Tetragonal LaPtAsO from first principles

LaPtAsO was derived from LaRuAsO (P4/nmm) by replacing Ru by Pt.

Method
We optimised the atoms and lattice with plane-wave r2SCAN in our DFT code, keeping the symmetry. We then ran the hybrid HSE06 (our DFT code) and the hybrid HISS+SOC (our DFT code) on the result. For comparison we relaxed it with PBEsol (our DFT code).

Computing times, on virtual CPUs of a shared AMD EPYC server
Method | k-points | One run
r2SCAN (our DFT code) | 9×9×4 | 45 s on 1 CPU
PBEsol (our DFT code) | 9×9×4 | 26 s on 1 CPU
mBEEF (VASP) | 9×9×4 | not given
r2SCAN+rVV10 (our DFT code) | 9×9×4 | 24 s on 1 CPU
HSE06 (our DFT code) | 7×7×3 | 84 s on 4 CPUs
HISS+SOC (our DFT code) | 7×7×3 | 2.6 min on 12 CPUs
One run is the wall time to compute the 8-atom cell from scratch, at fixed geometry with those k-points, plus any analysis of its bands, orbitals and charges, which differs between methods.

A machine-learned potential finds that this structure, once disturbed, distorts and gains at least 42 meV per atom. HSE06 tends to make a metal's bands too wide and its moments too large, so a GGA is often nearer to measurement. HISS+SOC tends to make a metal's bands too wide and its moments too large, so a GGA is often nearer to measurement. HISS is a doubly range-separated hybrid on PBE, with exact exchange only at middle range. The density of states is a broadened average over interpolated bands, and can be 20% or more from the value at the Fermi level itself.

Structure
The crystal is tetragonal (P4/nmm). Its primitive cell in extended XYZ format, in Å:
8
Lattice="4.2748 0 0 0 4.2748 0 0 0 8.2228" pbc="T T T"
O 0 0 4.111
O 2.137 2.137 4.111
As 2.137 0 6.932
As 0 2.137 1.291
Pt 0 0 0
Pt 2.137 2.137 0
La 2.137 0 2.983
La 0 2.137 5.24

Properties
Formation energy (eV/atom): r2SCAN gives −2.040, PBEsol gives −1.887
Volume per atom (Å³): r2SCAN gives 18.78, PBEsol gives 18.14
Density of states at E_F (states/eV per atom): r2SCAN gives 0.35, HSE06 gives 0.28, PBEsol gives 0.40, HISS+SOC gives 0.27

It has no band gap in r2SCAN, and the states at the Fermi level are mainly As p and Pt d. It has none in HSE06 or HISS+SOC either.

Stability
At 0 K, PBEsol finds a vibration that is very soft or unstable.